Relaxed structures from a DFT study of Sn on Zn's site in ZnTe (F-43m)

They can include metastable forms and reference structures, such as a clean host or a free molecule. Learned potentials proposed many of the starting structures, and made any amorphous part.

A periodic cell (SnTe27Zn26, charge -2), relaxed in r2SCAN+rVV10:
54
Lattice="9.1221 0 -9.1221 0 9.1221 -9.1221 9.1221 9.1221 0" pbc="T T T"
Te 10.58 10.661 -16.788
Te 13.648 13.647 -16.673
Te 16.384 16.595 -16.245
Zn 15.07 12.074 -15.072
Zn 12.167 15.208 -15.149
Zn 9.051 6.028 -14.999
Te 13.493 10.439 -13.828
Te 10.641 13.608 -13.713
Te 13.698 16.768 -13.663
Te 10.611 7.606 -13.616
Te 7.618 10.757 -13.601
Te 16.642 13.567 -13.581
Zn 12.263 12.089 -12.25
Zn 15.173 9.395 -12.151
Zn 9.218 15.247 -12.193
Zn 6.047 6.075 -12.12
Zn 12.182 6.18 -12.095
Zn 9.117 9.164 -12.127
Zn 6.155 12.324 -12.06
Zn 9.058 3.055 -12.012
Te 11.235 16.454 -11.071
Te 10.649 4.622 -10.614
Te 7.592 7.623 -10.627
Te 13.729 7.686 -10.59
Te 10.648 10.685 -10.614
Te 4.621 10.759 -10.585
Te 13.733 13.563 -10.635
Te 16.8 10.594 -10.516
Te 7.672 13.845 -10.533
Zn 6.187 3.047 -9.137
Zn 12.087 3.074 -9.062
Zn 3.194 6.051 -9.062
Zn 9.128 6.134 -9.079
Zn 6.109 9.165 -9.093
Zn 12.172 9.176 -9.077
Zn 9.138 12.197 -9.07
Sn 9.316 17.306 -9.052
Zn 15.141 6.152 -8.989
Te 7.606 4.61 -7.562
Te 4.651 7.618 -7.566
Te 13.674 10.742 -7.569
Te 10.625 13.739 -7.551
Te 10.657 7.639 -7.549
Te 7.604 10.688 -7.55
Zn 2.004 8.016 -7.123
Zn 9.146 3.035 -6.156
Zn 3.04 3.14 -6.041
Zn 6.15 6.159 -6.011
Zn 9.134 9.169 -6.026
Zn 5.984 0.207 -5.921
Te 4.586 4.64 -4.502
Te 7.63 7.681 -4.46
Te 10.632 10.747 -4.524
Zn 3.183 0.229 -3.11

A periodic cell (SnTe27Zn26, charge -1, atomic moments summing to 0.4 μB), relaxed in r2SCAN+rVV10:
54
Lattice="9.1221 0 -9.1221 0 9.1221 -9.1221 9.1221 9.1221 0" pbc="T T T"
Te 10.528 10.487 -16.827
Te 13.587 13.583 -16.734
Te 16.197 16.529 -16.221
Zn 12.131 9.168 -15.245
Zn 15.184 12.182 -15.186
Zn 12.174 15.204 -15.201
Zn 9.056 6.106 -15.133
Te 10.65 13.598 -13.762
Te 10.619 7.632 -13.683
Te 13.702 10.597 -13.681
Te 13.67 16.76 -13.693
Te 7.604 10.75 -13.638
Te 16.73 13.597 -13.611
Zn 12.14 6.13 -12.15
Zn 9.11 9.167 -12.158
Zn 12.198 12.173 -12.188
Zn 15.2 15.209 -12.195
Zn 15.276 9.184 -12.099
Zn 18.175 12.08 -12.049
Te 11.109 16.588 -11.099
Te 10.63 4.557 -10.654
Te 7.597 7.613 -10.662
Te 13.783 13.598 -10.658
Te 13.675 7.631 -10.631
Te 10.635 10.687 -10.64
Te 4.612 10.752 -10.648
Te 7.656 13.851 -10.597
Te 16.883 10.444 -10.488
Zn 6.221 2.97 -9.191
Zn 3.153 6.095 -9.215
Zn 12.046 2.974 -9.103
Zn 9.132 6.103 -9.134
Zn 15.098 6.094 -9.055
Zn 6.095 9.166 -9.147
Zn 12.163 9.168 -9.109
Zn 9.132 12.236 -9.118
Sn 9.259 17.08 -8.926
Te 7.615 4.568 -7.617
Te 4.576 7.632 -7.631
Te 10.654 7.612 -7.605
Te 7.612 10.683 -7.617
Te 13.642 10.761 -7.628
Te 10.622 13.827 -7.647
Zn 9.154 2.993 -6.181
Zn 3.005 3.192 -6.13
Zn 6.112 6.136 -6.107
Zn 9.149 9.165 -6.095
Zn 5.922 0.26 -5.944
Te 4.567 4.64 -4.568
Te 7.631 7.633 -4.573
Te 10.634 10.755 -4.615
Zn 3.182 0.248 -3.199
Zn 9.213 6.113 -3.132
Zn 6.137 3.214 -2.992

A periodic cell (SnTe27Zn26), relaxed in r2SCAN+rVV10:
54
Lattice="9.1221 0 -9.1221 0 9.1221 -9.1221 9.1221 9.1221 0" pbc="T T T"
Zn 15.314 15.322 -18.163
Zn 12.223 12.233 -18.125
Te 16.898 16.909 -16.897
Te 13.749 13.746 -16.709
Te 10.685 10.703 -16.517
Zn 18.164 15.319 -15.314
Zn 15.314 18.183 -15.309
Zn 15.201 12.167 -15.201
Te 16.703 13.75 -13.754
Te 13.759 16.696 -13.761
Te 10.612 7.557 -13.668
Te 13.681 10.643 -13.684
Te 10.642 13.669 -13.684
Te 7.553 10.61 -13.649
Zn 9.113 9.111 -12.159
Zn 12.137 12.14 -12.154
Zn 18.13 12.246 -12.228
Zn 15.195 15.198 -12.16
Zn 12.248 18.139 -12.24
Zn 12.138 6.074 -12.129
Zn 6.063 12.143 -12.111
Te 16.514 10.723 -10.683
Te 10.743 16.501 -10.727
Te 10.61 4.541 -10.611
Te 7.587 7.578 -10.634
Te 13.669 7.564 -10.615
Te 4.538 10.599 -10.608
Te 10.624 10.617 -10.63
Te 7.572 13.665 -10.605
Te 13.669 13.658 -10.649
Zn 9.087 6.074 -9.094
Zn 6.073 9.091 -9.097
Zn 12.154 9.117 -9.115
Zn 9.115 12.156 -9.111
Zn 12.183 15.108 -9.05
Zn 5.969 3.074 -9.03
Te 7.558 4.549 -7.566
Te 4.545 7.56 -7.58
Te 10.623 7.579 -7.595
Te 7.583 10.621 -7.591
Te 10.608 13.652 -7.558
Te 13.644 10.607 -7.548
Zn 12.16 6.082 -6.081
Zn 9.101 9.104 -6.077
Zn 9.036 3.07 -5.99
Zn 6.043 6.059 -6.027
Zn 3.064 9.053 -6.008
Zn 12.127 12.142 -6.043
Te 4.529 4.519 -4.514
Te 7.583 7.575 -4.544
Te 10.609 10.601 -4.536
Zn 9.062 6.009 -3.059
Zn 6.015 9.066 -3.059
Sn 1.04 1.034 -1.05

A periodic cell (SnTe27Zn26, charge +2), relaxed in HSE06:
54
Lattice="9.1221 0 -9.1221 0 9.1221 -9.1221 9.1221 9.1221 0" pbc="T T T"
Te 13.697 13.697 -16.702
Te 16.668 16.651 -16.669
Te 10.746 10.727 -16.614
Te 10.643 7.597 -13.655
Te 7.61 10.63 -13.665
Te 13.687 10.671 -13.679
Te 10.664 13.697 -13.669
Te 16.705 13.695 -13.692
Te 13.684 16.714 -13.683
Zn 6.093 6.109 -12.15
Zn 9.123 9.125 -12.136
Zn 12.145 12.158 -12.137
Te 16.625 10.715 -10.744
Te 13.673 13.695 -10.66
Te 10.695 16.652 -10.701
Te 10.632 4.568 -10.633
Te 7.603 7.602 -10.639
Te 13.655 7.593 -10.644
Te 4.574 10.63 -10.631
Te 10.64 10.636 -10.639
Te 7.6 13.646 -10.643
Sn 9.129 0.052 -9.115
Zn 6.014 3.107 -9.056
Zn 9.122 6.111 -9.121
Zn 6.104 9.125 -9.119
Zn 12.14 9.124 -9.122
Zn 9.123 12.143 -9.12
Zn 3.086 6.035 -9.04
Te 7.609 4.568 -7.612
Te 4.584 7.598 -7.6
Te 10.64 7.6 -7.605
Te 7.603 10.636 -7.604
Te 13.667 10.629 -7.613
Te 10.641 13.65 -7.602
Zn 3.051 3.037 -6.074
Zn 6.072 6.058 -6.077
Zn 12.154 6.111 -6.091
Zn 9.121 9.124 -6.105
Zn 6.106 12.159 -6.099
Zn 6.032 0.071 -6.03
Zn 9.051 3.115 -6.006
Zn 0.083 6.034 -6.032
Zn 3.111 9.037 -6.008
Te 4.559 4.543 -4.562
Te 7.598 7.593 -4.591
Te 10.632 10.63 -4.58
Zn 3.092 0.072 -3.092
Zn 0.07 3.108 -3.109
Zn 9.038 6.034 -3.086
Zn 6.016 9.031 -3.107
Zn 6.069 3.036 -3.049
Zn 3.046 6.058 -3.047
Zn 3.112 3.114 -0.065
Zn 6.037 6.035 -0.083

A periodic cell (SnTe27Zn26, charge +1, net moment 1 μB), relaxed in HSE06:
54
Lattice="9.1221 0 -9.1221 0 9.1221 -9.1221 9.1221 9.1221 0" pbc="T T T"
Te 13.684 13.678 -16.71
Te 10.758 10.772 -16.606
Te 16.578 16.602 -16.569
Te 10.639 7.597 -13.67
Te 7.601 10.636 -13.667
Te 13.682 10.645 -13.683
Te 10.654 13.678 -13.682
Te 16.71 13.678 -13.684
Te 13.683 16.697 -13.683
Zn 6.093 6.093 -12.152
Zn 12.155 12.156 -12.154
Zn 9.123 9.126 -12.147
Te 16.602 10.784 -10.763
Te 10.797 16.601 -10.789
Te 13.681 13.679 -10.658
Te 10.642 4.573 -10.641
Te 7.603 7.6 -10.64
Te 13.675 7.598 -10.638
Te 4.574 10.637 -10.642
Te 10.641 10.637 -10.64
Te 7.606 13.676 -10.637
Zn 6.027 3.098 -9.07
Zn 3.087 6.04 -9.083
Zn 9.122 6.1 -9.12
Zn 6.095 9.126 -9.12
Zn 12.151 9.126 -9.121
Zn 9.123 12.156 -9.12
Sn 9.118 18.23 -9.127
Te 7.601 4.573 -7.602
Te 4.571 7.597 -7.604
Te 10.641 7.599 -7.603
Te 7.603 10.637 -7.603
Te 13.67 10.636 -7.602
Te 10.638 13.675 -7.606
Zn 3.041 3.049 -6.081
Zn 6.075 6.08 -6.072
Zn 12.153 6.092 -6.089
Zn 9.122 9.126 -6.093
Zn 6.09 12.156 -6.088
Zn 6.021 0.049 -6.018
Zn 9.068 3.095 -6.028
Zn 0.04 6.041 -6.035
Zn 3.08 9.075 -6.04
Te 4.56 4.552 -4.561
Te 7.605 7.598 -4.57
Te 10.642 10.636 -4.575
Zn 3.104 0.049 -3.101
Zn 0.054 3.097 -3.094
Zn 9.087 6.046 -3.079
Zn 6.045 9.078 -3.076
Zn 6.082 3.052 -3.038
Zn 3.05 6.08 -3.045
Zn 3.093 3.095 -0.051
Zn 6.042 6.045 -0.033

A periodic cell (SnTe27Zn26), relaxed in HSE06:
54
Lattice="9.1221 0 -9.1221 0 9.1221 -9.1221 9.1221 9.1221 0" pbc="T T T"
Zn 12.018 12.027 -18.172
Zn 15.105 15.125 -18.132
Te 10.379 10.398 -16.983
Te 13.582 13.582 -16.714
Te 16.58 16.623 -16.496
Zn 12.014 9.211 -15.349
Zn 9.195 12.031 -15.343
Zn 15.197 12.173 -15.195
Zn 12.178 15.205 -15.187
Zn 9.173 6.07 -15.123
Zn 6.056 9.208 -15.085
Te 13.586 10.646 -13.778
Te 10.65 13.587 -13.779
Te 10.673 7.634 -13.664
Te 16.724 13.672 -13.669
Te 13.705 16.712 -13.658
Te 7.641 10.692 -13.643
Zn 9.237 15.134 -12.254
Zn 3.157 9.207 -12.184
Zn 15.129 9.251 -12.239
Zn 12.171 12.175 -12.168
Zn 6.116 6.093 -12.13
Zn 12.194 6.13 -12.132
Zn 9.139 9.14 -12.141
Zn 6.123 12.218 -12.121
Te 10.864 16.632 -10.772
Te 16.641 10.831 -10.72
Te 10.685 4.589 -10.611
Te 7.623 7.613 -10.621
Te 13.727 7.644 -10.602
Te 4.601 10.693 -10.602
Te 10.664 10.658 -10.62
Te 7.648 13.735 -10.596
Te 13.697 13.676 -10.642
Zn 3.123 6.073 -9.07
Zn 9.142 6.102 -9.101
Zn 6.103 9.141 -9.104
Zn 12.182 9.159 -9.085
Zn 9.155 12.183 -9.091
Zn 6.067 3.127 -9.042
Te 7.634 4.59 -7.556
Te 4.58 7.636 -7.568
Te 10.667 7.618 -7.579
Te 7.626 10.659 -7.581
Te 13.701 10.67 -7.562
Te 10.668 13.711 -7.577
Zn 9.161 9.16 -6.064
Zn 3.075 3.094 -6.048
Zn 6.113 6.133 -6.049
Te 4.598 4.603 -4.525
Te 7.644 7.646 -4.518
Te 10.684 10.67 -4.543
Zn 0.077 3.121 -3.053
Sn 8.149 8.12 -0.963

A periodic cell (SnTe27Zn26, charge -1, net moment 1 μB), relaxed in HSE06:
54
Lattice="9.1221 0 -9.1221 0 9.1221 -9.1221 9.1221 9.1221 0" pbc="T T T"
Zn 12.022 12.019 -18.153
Zn 15.101 15.154 -18.138
Te 10.404 10.377 -16.962
Te 13.598 13.552 -16.704
Te 16.467 16.596 -16.426
Zn 12.067 9.254 -15.299
Zn 9.215 12.022 -15.343
Zn 15.182 12.133 -15.153
Zn 12.178 15.171 -15.188
Zn 9.134 6.101 -15.142
Te 10.661 13.556 -13.764
Te 10.658 7.641 -13.677
Te 13.697 10.548 -13.668
Te 7.62 10.703 -13.65
Te 16.728 13.667 -13.677
Te 13.7 16.696 -13.669
Zn 9.231 15.161 -12.258
Zn 9.124 9.147 -12.153
Zn 12.212 12.134 -12.183
Zn 6.107 6.075 -12.139
Zn 12.163 6.135 -12.131
Zn 6.129 12.252 -12.116
Te 10.94 16.602 -10.888
Te 16.631 10.956 -10.73
Te 10.69 4.574 -10.608
Te 7.615 7.609 -10.628
Te 13.661 7.605 -10.575
Te 4.596 10.703 -10.624
Te 10.641 10.669 -10.625
Te 13.69 13.67 -10.639
Te 7.638 13.783 -10.606
Zn 3.106 6.103 -9.11
Zn 9.129 6.082 -9.113
Zn 6.092 9.148 -9.119
Zn 12.135 9.141 -9.099
Zn 9.127 12.214 -9.117
Zn 6.045 3.136 -9.027
Te 7.634 4.575 -7.551
Te 4.571 7.641 -7.582
Te 10.659 7.588 -7.585
Te 7.62 10.669 -7.601
Te 13.655 10.672 -7.573
Te 10.644 13.747 -7.603
Zn 3.05 3.124 -6.07
Zn 6.114 6.137 -6.075
Zn 9.147 9.143 -6.106
Zn 6.013 0.101 -5.956
Te 7.67 7.609 -4.579
Te 10.674 10.67 -4.584
Te 4.583 4.617 -4.537
Zn 3.169 0.098 -3.107
Zn 0.094 3.131 -3.072
Zn 6.182 9.087 -2.936
Sn 8.293 8.285 -0.821

A periodic cell (SnTe27Zn26, charge -2), relaxed in HSE06:
54
Lattice="9.1221 0 -9.1221 0 9.1221 -9.1221 9.1221 9.1221 0" pbc="T T T"
Zn 12.045 12.118 -18.086
Te 10.467 10.485 -16.824
Te 13.656 13.632 -16.817
Te 15.937 16.103 -15.911
Zn 9.124 12.093 -15.272
Zn 12.113 9.216 -15.22
Zn 15.166 12.296 -15.154
Zn 12.233 15.115 -15.237
Te 10.656 13.574 -13.756
Te 13.7 10.639 -13.703
Te 16.823 13.638 -13.652
Te 10.67 7.642 -13.647
Te 7.565 10.688 -13.64
Te 13.578 16.689 -13.575
Zn 9.183 15.123 -12.253
Zn 9.084 9.128 -12.156
Zn 12.168 12.12 -12.167
Zn 15.243 15.114 -12.228
Zn 12.125 6.043 -12.127
Zn 15.215 9.215 -12.112
Zn 18.09 12.118 -12.045
Te 10.917 16.583 -10.914
Te 13.638 7.645 -10.672
Te 13.754 13.578 -10.659
Te 10.617 4.512 -10.616
Te 7.568 7.58 -10.647
Te 10.612 10.638 -10.62
Te 4.552 10.705 -10.585
Te 7.634 13.746 -10.627
Te 16.805 10.5 -10.471
Zn 12.26 15.125 -9.178
Zn 6.142 2.983 -9.115
Zn 9.129 6.094 -9.126
Zn 6.093 9.146 -9.114
Zn 12.147 9.132 -9.085
Zn 9.112 12.194 -9.1
Sn 8.937 17.123 -8.982
Te 7.587 4.575 -7.583
Te 4.531 7.619 -7.612
Te 10.647 7.58 -7.565
Te 7.583 10.674 -7.574
Te 13.632 10.689 -7.567
Te 10.64 13.746 -7.628
Zn 0.32 6.844 -6.679
Zn 2.977 3.11 -6.066
Zn 6.079 6.147 -6.072
Zn 9.122 9.144 -6.08
Zn 5.948 0.096 -5.954
Te 4.558 4.586 -4.553
Te 7.614 7.618 -4.523
Te 10.59 10.703 -4.541
Zn 3.09 0.169 -3.081
Zn 6.077 3.111 -2.973
Zn 6.619 6.797 -0.275

A periodic cell (SnTe27Zn26, charge -4), relaxed in HSE06:
54
Lattice="9.1221 0 -9.1221 0 9.1221 -9.1221 9.1221 9.1221 0" pbc="T T T"
Zn 12.096 12.123 -18.17
Zn 15.141 15.156 -18.183
Te 16.475 16.875 -16.781
Te 10.52 10.616 -16.725
Te 13.654 13.609 -16.691
Zn 12.185 9.269 -15.208
Zn 9.197 12.167 -15.17
Zn 15.311 12.211 -15.14
Zn 12.214 15.135 -15.083
Te 16.915 13.811 -13.894
Te 10.618 7.635 -13.787
Te 7.57 10.667 -13.677
Te 13.733 10.681 -13.673
Te 10.564 13.671 -13.654
Te 13.744 16.696 -13.674
Zn 15.231 14.994 -12.324
Zn 12.082 6.1 -12.194
Zn 9.084 9.102 -12.188
Zn 18.053 12.19 -12.247
Zn 12.219 12.268 -12.183
Zn 15.232 9.187 -12.126
Zn 6.053 12.152 -12.129
Zn 8.994 15.692 -11.467
Te 11.667 15.951 -11.381
Te 10.601 4.516 -10.669
Te 7.566 7.527 -10.698
Te 13.651 7.581 -10.666
Te 10.648 10.611 -10.694
Te 4.531 10.624 -10.598
Te 16.73 10.658 -10.587
Te 7.564 13.627 -10.566
Te 13.811 13.609 -10.62
Sn 9.539 17.574 -9.714
Zn 9.108 6.079 -9.121
Zn 6.067 9.059 -9.135
Zn 12.134 9.113 -9.107
Zn 9.125 12.087 -9.101
Zn 15.203 12.109 -9.124
Zn 2.405 6.745 -8.814
Te 7.596 4.533 -7.573
Te 10.663 7.54 -7.562
Te 7.606 10.547 -7.58
Te 13.639 10.639 -7.569
Te 10.674 13.55 -7.622
Te 4.566 7.608 -7.535
Zn 0.598 6.916 -7.093
Zn 6.115 6.088 -6.046
Zn 9.146 9.072 -6.005
Zn 15.119 9.117 -6.005
Zn 12.109 12.102 -6.012
Te 4.535 4.549 -4.545
Te 7.621 7.559 -4.462
Te 10.625 10.585 -4.446
Zn 2.292 0.294 -2.175

A periodic cell (SnTe27Zn26, charge -3, net moment 1 μB), relaxed in HSE06:
54
Lattice="9.1221 0 -9.1221 0 9.1221 -9.1221 9.1221 9.1221 0" pbc="T T T"
Zn 12.094 12.148 -18.082
Te 10.509 10.543 -16.86
Te 13.681 13.667 -16.813
Te 15.865 16.114 -15.847
Zn 9.18 12.113 -15.294
Zn 12.087 9.232 -15.247
Zn 15.158 12.291 -15.154
Zn 12.25 15.135 -15.219
Te 10.674 7.614 -13.679
Te 13.698 10.626 -13.705
Te 7.613 10.671 -13.683
Te 10.658 13.608 -13.735
Te 16.816 13.669 -13.684
Te 13.543 16.733 -13.544
Zn 15.223 15.136 -12.251
Zn 9.102 9.101 -12.182
Zn 12.173 12.122 -12.175
Zn 9.172 15.126 -12.191
Zn 12.139 6.06 -12.134
Zn 15.241 9.237 -12.088
Zn 18.08 12.149 -12.09
Zn 6.096 12.162 -12.135
Te 10.796 16.623 -10.793
Te 7.568 7.581 -10.655
Te 13.676 7.62 -10.671
Te 13.731 13.611 -10.665
Te 7.618 13.656 -10.655
Te 10.631 4.519 -10.632
Te 10.63 10.607 -10.636
Te 4.545 10.69 -10.597
Te 16.84 10.554 -10.509
Zn 15.283 12.124 -9.175
Zn 12.199 15.129 -9.17
Zn 9.139 6.091 -9.138
Zn 6.073 9.136 -9.116
Zn 12.176 9.104 -9.1
Zn 9.12 12.161 -9.111
Sn 8.801 17.119 -8.811
Te 7.593 4.577 -7.593
Te 4.521 7.603 -7.61
Te 10.651 7.582 -7.568
Te 7.578 10.653 -7.572
Te 13.674 10.674 -7.61
Te 10.669 13.653 -7.614
Zn 0.288 6.715 -6.673
Zn 6.078 6.135 -6.07
Zn 9.122 9.136 -6.063
Zn 12.143 12.164 -6.08
Zn 5.949 0.112 -5.954
Te 4.564 4.559 -4.556
Te 7.612 7.605 -4.513
Te 10.599 10.691 -4.535
Zn 3.008 0.116 -3.003
Zn 6.651 6.705 -0.26

A periodic cell (SnTe27Zn26, charge +2), relaxed in DD-RSH-CAM:
54
Lattice="9.1221 0 -9.1221 0 9.1221 -9.1221 9.1221 9.1221 0" pbc="T T T"
Te 13.698 13.699 -16.7
Te 16.669 16.651 -16.671
Te 10.749 10.73 -16.611
Te 10.642 7.598 -13.653
Te 7.61 10.63 -13.665
Te 13.687 10.674 -13.678
Te 10.667 13.698 -13.668
Te 16.703 13.697 -13.693
Te 13.684 16.713 -13.683
Zn 6.093 6.108 -12.15
Zn 9.123 9.125 -12.136
Zn 12.144 12.157 -12.137
Te 16.622 10.716 -10.747
Te 13.671 13.697 -10.662
Te 10.693 16.652 -10.7
Te 10.631 4.569 -10.631
Te 7.602 7.603 -10.639
Te 13.653 7.594 -10.643
Te 4.574 10.629 -10.63
Te 10.64 10.636 -10.639
Te 7.601 13.645 -10.643
Sn 9.129 0.057 -9.115
Zn 6.015 3.106 -9.058
Zn 9.122 6.112 -9.121
Zn 6.105 9.125 -9.119
Zn 12.14 9.124 -9.121
Zn 9.123 12.143 -9.12
Zn 3.085 6.037 -9.041
Te 7.611 4.569 -7.614
Te 4.586 7.599 -7.601
Te 10.64 7.601 -7.604
Te 7.604 10.636 -7.604
Te 13.668 10.629 -7.613
Te 10.641 13.649 -7.602
Zn 3.051 3.035 -6.073
Zn 6.073 6.057 -6.077
Zn 12.154 6.11 -6.091
Zn 9.122 9.123 -6.105
Zn 6.106 12.158 -6.1
Zn 6.034 0.067 -6.032
Zn 9.052 3.114 -6.006
Zn 0.083 6.035 -6.033
Zn 3.112 9.037 -6.007
Te 4.559 4.544 -4.562
Te 7.6 7.593 -4.593
Te 10.632 10.629 -4.58
Zn 3.09 0.068 -3.091
Zn 0.068 3.107 -3.108
Zn 9.038 6.034 -3.085
Zn 6.016 9.029 -3.107
Zn 6.069 3.034 -3.048
Zn 3.045 6.057 -3.046
Zn 3.111 3.113 -0.063
Zn 6.038 6.035 -0.083

A periodic cell (SnTe27Zn26, charge +1, net moment 1 μB), relaxed in DD-RSH-CAM:
54
Lattice="9.1221 0 -9.1221 0 9.1221 -9.1221 9.1221 9.1221 0" pbc="T T T"
Te 13.684 13.679 -16.708
Te 10.751 10.766 -16.614
Te 16.582 16.61 -16.572
Te 10.639 7.599 -13.669
Te 7.602 10.636 -13.666
Te 13.682 10.646 -13.683
Te 10.655 13.679 -13.682
Te 16.708 13.679 -13.684
Te 13.683 16.694 -13.683
Zn 6.093 6.092 -12.151
Zn 12.155 12.155 -12.154
Zn 9.123 9.125 -12.146
Te 16.609 10.78 -10.756
Te 10.793 16.609 -10.784
Te 13.681 13.679 -10.66
Te 10.641 4.575 -10.64
Te 7.602 7.601 -10.64
Te 13.674 7.599 -10.637
Te 4.576 10.636 -10.64
Te 10.641 10.638 -10.64
Te 7.607 13.676 -10.636
Zn 6.027 3.098 -9.069
Zn 3.086 6.041 -9.083
Zn 9.122 6.101 -9.12
Zn 6.096 9.125 -9.12
Zn 12.15 9.125 -9.122
Zn 9.123 12.154 -9.121
Sn 9.117 18.228 -9.127
Te 7.602 4.575 -7.603
Te 4.572 7.599 -7.605
Te 10.641 7.6 -7.603
Te 7.603 10.638 -7.603
Te 13.669 10.635 -7.604
Te 10.637 13.675 -7.607
Zn 3.041 3.048 -6.082
Zn 6.075 6.079 -6.072
Zn 12.152 6.091 -6.09
Zn 9.122 9.124 -6.095
Zn 6.09 12.155 -6.088
Zn 6.02 0.051 -6.017
Zn 9.066 3.094 -6.029
Zn 0.041 6.042 -6.036
Zn 3.079 9.073 -6.042
Te 4.56 4.552 -4.561
Te 7.606 7.599 -4.571
Te 10.64 10.635 -4.576
Zn 3.105 0.051 -3.102
Zn 0.055 3.096 -3.094
Zn 9.086 6.046 -3.078
Zn 6.047 9.077 -3.075
Zn 6.082 3.051 -3.037
Zn 3.05 6.079 -3.045
Zn 3.093 3.094 -0.052
Zn 6.043 6.046 -0.033

A periodic cell (SnTe27Zn26), relaxed in DD-RSH-CAM:
54
Lattice="9.1221 0 -9.1221 0 9.1221 -9.1221 9.1221 9.1221 0" pbc="T T T"
Zn 11.998 12.006 -18.166
Zn 15.098 15.114 -18.12
Te 10.333 10.352 -17.03
Te 13.566 13.567 -16.711
Te 16.578 16.626 -16.485
Zn 11.994 9.217 -15.37
Zn 9.201 12.009 -15.363
Zn 15.199 12.173 -15.195
Zn 12.18 15.208 -15.186
Zn 9.182 6.07 -15.116
Te 13.572 10.648 -13.792
Te 10.654 13.573 -13.795
Te 10.684 7.64 -13.66
Te 16.722 13.673 -13.669
Te 13.707 16.709 -13.656
Te 7.648 10.704 -13.637
Zn 9.248 15.123 -12.262
Zn 3.166 9.22 -12.185
Zn 15.122 9.262 -12.245
Zn 12.171 12.175 -12.167
Zn 6.117 6.092 -12.129
Zn 12.205 6.136 -12.126
Zn 9.139 9.139 -12.142
Zn 6.128 12.229 -12.116
Te 10.876 16.634 -10.775
Te 16.644 10.844 -10.717
Te 10.697 4.594 -10.604
Te 7.624 7.615 -10.62
Te 13.741 7.648 -10.597
Te 4.607 10.705 -10.595
Te 10.664 10.658 -10.621
Te 7.652 13.748 -10.592
Te 13.697 13.677 -10.644
Zn 3.13 6.073 -9.06
Zn 9.142 6.1 -9.102
Zn 6.103 9.14 -9.104
Zn 12.18 9.153 -9.09
Zn 9.15 12.18 -9.096
Zn 6.067 3.133 -9.03
Te 4.585 7.643 -7.557
Te 10.666 7.616 -7.58
Te 7.625 10.659 -7.581
Te 13.695 10.669 -7.563
Te 10.665 13.709 -7.58
Te 7.641 4.595 -7.545
Zn 9.157 9.154 -6.066
Zn 6.055 0.099 -5.954
Zn 3.074 3.096 -6.048
Zn 6.119 6.138 -6.037
Te 4.599 4.604 -4.524
Te 7.649 7.65 -4.503
Te 10.682 10.668 -4.548
Zn 0.09 3.128 -3.053
Sn 8.138 8.108 -0.975

A periodic cell (SnTe27Zn26, charge -1, net moment 1 μB), relaxed in DD-RSH-CAM:
54
Lattice="9.1221 0 -9.1221 0 9.1221 -9.1221 9.1221 9.1221 0" pbc="T T T"
Zn 11.999 11.995 -18.141
Zn 15.096 15.151 -18.137
Te 10.351 10.32 -17.016
Te 13.587 13.537 -16.706
Te 16.441 16.594 -16.4
Zn 9.228 11.997 -15.366
Zn 12.047 9.265 -15.32
Zn 12.181 15.165 -15.185
Zn 9.138 6.107 -15.14
Zn 15.177 12.13 -15.147
Te 10.659 13.541 -13.774
Te 10.666 7.649 -13.675
Te 13.688 10.536 -13.676
Te 16.731 13.669 -13.679
Te 13.702 16.689 -13.666
Te 7.63 10.72 -13.644
Zn 9.231 15.157 -12.262
Zn 9.122 9.144 -12.154
Zn 12.218 12.132 -12.188
Zn 6.109 6.071 -12.138
Zn 12.167 6.138 -12.133
Zn 6.134 12.261 -12.111
Te 10.966 16.6 -10.914
Te 16.636 10.947 -10.724
Te 10.701 4.577 -10.602
Te 7.616 7.607 -10.628
Te 13.668 7.612 -10.575
Te 4.602 10.719 -10.613
Te 10.641 10.672 -10.631
Te 13.689 13.672 -10.638
Te 7.642 13.797 -10.602
Zn 3.109 6.108 -9.105
Zn 9.128 6.078 -9.113
Zn 6.092 9.145 -9.12
Zn 12.133 9.144 -9.1
Zn 9.123 12.212 -9.121
Zn 6.05 3.139 -9.021
Te 4.572 7.65 -7.574
Te 10.66 7.583 -7.583
Te 7.614 10.673 -7.601
Te 13.653 10.676 -7.576
Te 10.639 13.753 -7.607
Te 7.641 4.578 -7.539
Zn 3.045 3.128 -6.075
Zn 6.111 6.139 -6.07
Zn 9.146 9.146 -6.109
Zn 6.005 0.124 -5.938
Te 7.67 7.616 -4.572
Te 10.671 10.674 -4.587
Te 4.581 4.616 -4.539
Zn 3.187 0.12 -3.114
Zn 0.099 3.133 -3.067
Zn 6.183 9.083 -2.936
Sn 8.33 8.29 -0.783

A periodic cell (SnTe27Zn26, charge -2), relaxed in DD-RSH-CAM:
54
Lattice="9.1221 0 -9.1221 0 9.1221 -9.1221 9.1221 9.1221 0" pbc="T T T"
Zn 12.039 12.111 -18.08
Te 13.672 13.647 -16.852
Te 10.445 10.461 -16.845
Te 15.93 16.111 -15.904
Zn 12.106 9.222 -15.222
Zn 15.176 12.32 -15.163
Zn 12.25 15.113 -15.247
Te 10.664 13.572 -13.767
Te 13.709 10.652 -13.712
Te 16.86 13.653 -13.668
Te 10.677 7.643 -13.631
Te 7.57 10.694 -13.637
Te 13.57 16.69 -13.567
Zn 9.186 15.121 -12.25
Zn 9.08 9.126 -12.152
Zn 12.169 12.119 -12.168
Zn 15.253 15.112 -12.246
Zn 12.125 6.029 -12.127
Zn 15.216 9.22 -12.106
Zn 18.085 12.112 -12.038
Te 10.919 16.595 -10.917
Te 13.622 7.647 -10.679
Te 13.765 13.577 -10.667
Te 10.617 4.507 -10.614
Te 7.561 7.578 -10.647
Te 10.609 10.64 -10.618
Te 4.555 10.713 -10.577
Te 7.634 13.742 -10.623
Te 16.823 10.478 -10.449
Zn 12.256 15.125 -9.181
Zn 6.151 2.98 -9.115
Zn 9.131 6.096 -9.128
Zn 6.089 9.142 -9.112
Zn 12.141 9.13 -9.082
Zn 9.107 12.187 -9.094
Sn 8.937 17.103 -8.985
Te 7.586 4.584 -7.581
Te 4.522 7.62 -7.61
Te 10.647 7.577 -7.559
Te 7.578 10.67 -7.568
Te 13.629 10.695 -7.573
Te 10.636 13.741 -7.627
Zn 0.319 6.829 -6.656
Zn 9.126 2.967 -6.161
Zn 2.976 3.11 -6.065
Zn 6.077 6.154 -6.071
Zn 9.12 9.14 -6.077
Zn 5.938 0.107 -5.945
Te 4.563 4.584 -4.558
Te 7.612 7.62 -4.513
Te 10.584 10.709 -4.543
Zn 3.091 0.189 -3.081
Zn 6.077 3.112 -2.972
Zn 6.594 6.781 -0.273
